Relaxed structures: Ag4Cu5

The amount of Mg in Ag4Cu5 was varied, by putting it in place of one Ag atom (site 2 of 4) in cells of 63, 36 and 9 atoms. In each cell the atoms and the lattice relaxed.

Ag4Cu5 (P3m1), relaxed in PBEsol (our DFT code):
{"group": "P3m1", "cell": {"a": 2.731, "c": 19.369}, "sites": [["Ag", "1a", 0, 0, 0.6345], ["Ag", "1b", "1/3", "2/3", 0.7605], ["Ag", "1c", "2/3", "1/3", 0.2108], ["Ag", "1c", "2/3", "1/3", 0.8867], ["Cu", "1a", 0, 0, 0.3236], ["Cu", "1a", 0, 0, 0.9993], ["Cu", "1b", "1/3", "2/3", 0.098], ["Cu", "1b", "1/3", "2/3", 0.4228], ["Cu", "1c", "2/3", "1/3", 0.5221]]}

Ag4Cu5 (P3m1), relaxed in vdW-DF-cx (Quantum ESPRESSO):
{"group": "P3m1", "cell": {"a": 2.734, "c": 19.353}, "sites": [["Ag", "1a", 0, 0, 0.6345], ["Ag", "1b", "1/3", "2/3", 0.7605], ["Ag", "1c", "2/3", "1/3", 0.2109], ["Ag", "1c", "2/3", "1/3", 0.8867], ["Cu", "1a", 0, 0, 0.3237], ["Cu", "1a", 0, 0, 0.9994], ["Cu", "1b", "1/3", "2/3", 0.0979], ["Cu", "1b", "1/3", "2/3", 0.4228], ["Cu", "1c", "2/3", "1/3", 0.522]]}

Ag4Cu5 (P3m1), relaxed in LAK (VASP):
{"group": "P3m1", "cell": {"a": 2.83, "c": 20.152}, "sites": [["Ag", "1a", 0, 0, 0.6318], ["Ag", "1b", "1/3", "2/3", 0.7601], ["Ag", "1c", "2/3", "1/3", 0.2114], ["Ag", "1c", "2/3", "1/3", 0.8893], ["Cu", "1a", 0, 0, 0.0029], ["Cu", "1a", 0, 0, 0.3237], ["Cu", "1b", "1/3", "2/3", 0.0993], ["Cu", "1b", "1/3", "2/3", 0.4209], ["Cu", "1c", "2/3", "1/3", 0.5191]]}

Ag4Cu5 (P3m1), relaxed in HSE06 (our DFT code):
{"group": "P3m1", "cell": {"a": 2.782, "c": 19.82}, "sites": [["Ag", "1a", 0, 0, 0.6347], ["Ag", "1b", "1/3", "2/3", 0.7602], ["Ag", "1c", "2/3", "1/3", 0.2115], ["Ag", "1c", "2/3", "1/3", 0.8857], ["Cu", "1a", 0, 0, 0.3238], ["Cu", "1a", 0, 0, 0.9989], ["Cu", "1b", "1/3", "2/3", 0.0986], ["Cu", "1b", "1/3", "2/3", 0.4228], ["Cu", "1c", "2/3", "1/3", 0.5221]]}

Ag4Cu5 (P3m1), relaxed in LDA (CP2K):
{"group": "P3m1", "cell": {"a": 2.719, "c": 19.164}, "sites": [["Ag", "1a", 0, 0, 0.6343], ["Ag", "1b", "1/3", "2/3", 0.7605], ["Ag", "1c", "2/3", "1/3", 0.2109], ["Ag", "1c", "2/3", "1/3", 0.8869], ["Cu", "1a", 0, 0, 0.3235], ["Cu", "1a", 0, 0, 0.9994], ["Cu", "1b", "1/3", "2/3", 0.0981], ["Cu", "1b", "1/3", "2/3", 0.4227], ["Cu", "1c", "2/3", "1/3", 0.522]]}

Mg substituting for Ag (site 2 of 4) in Ag4Cu5 (P3m1), 3.57% Mg, relaxed in r2SCAN (our DFT code):
{"group": "P3", "cell": {"a": 7.274, "c": 19.565}, "sites": [["Ag", "1b", "1/3", "2/3", 0.211], ["Ag", "1b", "1/3", "2/3", 0.8877], ["Ag", "1c", "2/3", "1/3", 0.6332], ["Ag", "3d", 0.0475, 0.8094, 0.2113], ["Ag", "3d", 0.0476, 0.8093, 0.8877], ["Ag", "3d", 0.0953, 0.6193, 0.6334], ["Ag", "3d", 0.1419, 0.4269, 0.7605], ["Ag", "3d", 0.2382, 0.0476, 0.6333], ["Ag", "3d", 0.427, 0.285, 0.7603], ["Ag", "3d", 0.4759, 0.0953, 0.8876], ["Ag", "3d", 0.4762, 0.0952, 0.2112], ["Cu", "1a", 0, 0, 0.0984], ["Cu", "1a", 0, 0, 0.4222], ["Cu", "1b", "1/3", "2/3", 0.5207], ["Cu", "1c", "2/3", "1/3", 0.0004], ["Cu", "1c", "2/3", "1/3", 0.3242], ["Cu", "3d", 0.0475, 0.81, 0.5206], ["Cu", "3d", 0.0953, 0.6189, 0.3241], ["Cu", "3d", 0.0954, 0.6181, 0.0007], ["Cu", "3d", 0.1428, 0.4277, 0.0984], ["Cu", "3d", 0.143, 0.4285, 0.4224], ["Cu", "3d", 0.2376, 0.0476, 0.0005], ["Cu", "3d", 0.238, 0.0472, 0.3241], ["Cu", "3d", 0.4278, 0.285, 0.4222], ["Cu", "3d", 0.4285, 0.2856, 0.0982], ["Cu", "3d", 0.4772, 0.0953, 0.5204], ["Mg", "1a", 0, 0, 0.7604]]}

Mg substituting for Ag (site 2 of 4) in Ag4Cu5 (P3m1), 3.57% Mg, relaxed in PBEsol (our DFT code):
{"group": "P3", "cell": {"a": 7.221, "c": 19.406}, "sites": [["Ag", "1b", "1/3", "2/3", 0.6344], ["Ag", "1c", "2/3", "1/3", 0.2107], ["Ag", "1c", "2/3", "1/3", 0.8868], ["Ag", "3d", 0.0476, 0.8093, 0.6343], ["Ag", "3d", 0.0952, 0.619, 0.2109], ["Ag", "3d", 0.0952, 0.6193, 0.8867], ["Ag", "3d", 0.1419, 0.4271, 0.7605], ["Ag", "3d", 0.2381, 0.0475, 0.211], ["Ag", "3d", 0.2384, 0.0476, 0.887], ["Ag", "3d", 0.4271, 0.2853, 0.7606], ["Ag", "3d", 0.4759, 0.0952, 0.6345], ["Cu", "1a", 0, 0, 0.0983], ["Cu", "1a", 0, 0, 0.4226], ["Cu", "1b", "1/3", "2/3", 0.3238], ["Cu", "1b", "1/3", "2/3", 0.9994], ["Cu", "1c", "2/3", "1/3", 0.5218], ["Cu", "3d", 0.0472, 0.8093, 0.3236], ["Cu", "3d", 0.0477, 0.8099, 0.9995], ["Cu", "3d", 0.0955, 0.6181, 0.5215], ["Cu", "3d", 0.1428, 0.4278, 0.4226], ["Cu", "3d", 0.1429, 0.4286, 0.0981], ["Cu", "3d", 0.2377, 0.0477, 0.5217], ["Cu", "3d", 0.4277, 0.2849, 0.0982], ["Cu", "3d", 0.4285, 0.2857, 0.4227], ["Cu", "3d", 0.4764, 0.0954, 0.3236], ["Cu", "3d", 0.4774, 0.0955, 0.9997], ["Mg", "1a", 0, 0, 0.7606]]}

Mg substituting for Ag (site 2 of 4) in Ag4Cu5 (P3m1), 6.25% Mg, relaxed in r2SCAN (our DFT code):
{"group": "P3m1", "cell": {"a": 5.503, "c": 19.535}, "sites": [["Ag", "1b", "1/3", "2/3", 0.6338], ["Ag", "1c", "2/3", "1/3", 0.2111], ["Ag", "1c", "2/3", "1/3", 0.8874], ["Ag", "3d", 0, 0.5, 0.7604], ["Ag", "3d", 0.1666, 0.3333, 0.8873], ["Ag", "3d", 0.1667, 0.3333, 0.2109], ["Ag", "3d", 0.3333, 0.1666, 0.6339], ["Cu", "1a", 0, 0, 0.098], ["Cu", "1a", 0, 0, 0.4225], ["Cu", "1b", "1/3", "2/3", 0.0006], ["Cu", "1b", "1/3", "2/3", 0.324], ["Cu", "1c", "2/3", "1/3", 0.5207], ["Cu", "3d", 0.0007, 0.5003, 0.4224], ["Cu", "3d", 0.1666, 0.3332, 0.5211], ["Cu", "3d", 0.3331, 0.1665, 0.0001], ["Cu", "3d", 0.3333, 0.1667, 0.3241], ["Cu", "3d", 0.5005, 0.0009, 0.098], ["Mg", "1a", 0, 0, 0.7604]]}

Mg substituting for Ag (site 2 of 4) in Ag4Cu5 (P3m1), 6.25% Mg, relaxed in PBEsol (our DFT code):
{"group": "P3m1", "cell": {"a": 5.461, "c": 19.387}, "sites": [["Ag", "1b", "1/3", "2/3", 0.6348], ["Ag", "1c", "2/3", "1/3", 0.2109], ["Ag", "1c", "2/3", "1/3", 0.8865], ["Ag", "3d", 0, 0.5, 0.7606], ["Ag", "3d", 0.1667, 0.3333, 0.2107], ["Ag", "3d", 0.1667, 0.3335, 0.8866], ["Ag", "3d", 0.3335, 0.1667, 0.6347], ["Cu", "1a", 0, 0, 0.0979], ["Cu", "1a", 0, 0, 0.4228], ["Cu", "1b", "1/3", "2/3", 0.3235], ["Cu", "1b", "1/3", "2/3", 0.9998], ["Cu", "1c", "2/3", "1/3", 0.5216], ["Cu", "3d", 0.0008, 0.5004, 0.4227], ["Cu", "3d", 0.1667, 0.3333, 0.5222], ["Cu", "3d", 0.3332, 0.1666, 0.9992], ["Cu", "3d", 0.3333, 0.1667, 0.3236], ["Cu", "3d", 0.5005, 0.001, 0.098], ["Mg", "1a", 0, 0, 0.7605]]}

Mg substituting for Ag (site 2 of 4) in Ag4Cu5 (P3m1), 25% Mg, relaxed in r2SCAN (our DFT code):
9
Lattice="2.7844 0 0 -1.3922 2.4114 0 0 0 19.2824" pbc="T T T"
Cu 0 1.608 1.88
Ag 1.392 0.804 4.067
Cu 0 0 6.252
Cu 0 1.608 8.156
Cu 1.392 0.804 10.061
Ag 0 0 12.256
Mg 0 1.608 14.664
Ag 1.392 0.804 17.073
Cu 0 0 19.272

Mg substituting for Ag (site 2 of 4) in Ag4Cu5 (P3m1), 25% Mg, relaxed in PBEsol (our DFT code):
9
Lattice="2.7638 0 0 -1.3819 2.3935 0 0 0 19.1506" pbc="T T T"
Cu 0 1.596 1.87
Ag 1.382 0.798 4.035
Cu 0 0 6.2
Cu 0 1.596 8.103
Cu 1.382 0.798 10.007
Ag 0 0 12.184
Mg 0 1.596 14.566
Ag 1.382 0.798 16.949
Cu 0 0 19.129

Mg substituting for Ag (site 2 of 4) in Ag4Cu5 (P3m1), 25% Mg, relaxed in vdW-DF-cx (Quantum ESPRESSO):
9
Lattice="2.7671 0 0 -1.3835 2.3964 0 0 0 19.1318" pbc="T T T"
Cu 0 1.598 1.866
Ag 1.384 0.799 4.032
Cu 0 0 6.197
Cu 0 1.598 8.096
Cu 1.384 0.799 9.995
Ag 0 0 12.173
Mg 0 1.598 14.551
Ag 1.384 0.799 16.93
Cu 0 0 19.11

Mg substituting for Ag (site 2 of 4) in Ag4Cu5 (P3m1), 25% Mg, relaxed in LAK (VASP):
9
Lattice="2.8499 0 0 -1.4249 2.4681 0 0 0 19.9186" pbc="T T T"
Cu 0 0 0.005
Cu 0 1.645 1.933
Ag 1.425 0.823 4.197
Cu 0 0 6.458
Cu 0 1.645 8.42
Cu 1.425 0.823 10.37
Ag 0 0 12.66
Mg 0 1.645 15.159
Ag 1.425 0.823 17.652

Mg substituting for Ag (site 2 of 4) in Ag4Cu5 (P3m1), 25% Mg, relaxed in HSE06 (our DFT code):
9
Lattice="2.8344 0 0 -1.4172 2.4546 0 0 0 19.359" pbc="T T T"
Cu 0 1.636 1.897
Ag 1.417 0.818 4.086
Cu 0 0 6.272
Cu 0 1.636 8.188
Cu 1.417 0.818 10.108
Ag 0 0 12.313
Mg 0 1.636 14.722
Ag 1.417 0.818 17.13
Cu 0 0 19.337

Mg substituting for Ag (site 2 of 4) in Ag4Cu5 (P3m1), 25% Mg, relaxed in LDA (CP2K):
9
Lattice="2.7499 0 0 -1.375 2.3815 0 0 0 18.9779" pbc="T T T"
Cu 0 1.588 1.856
Ag 1.375 0.794 3.997
Cu 0 0 6.137
Cu 0 1.588 8.022
Cu 1.375 0.794 9.909
Ag 0 0 12.062
Mg 0 1.588 14.445
Ag 1.375 0.794 16.813
Cu 0 0 18.963
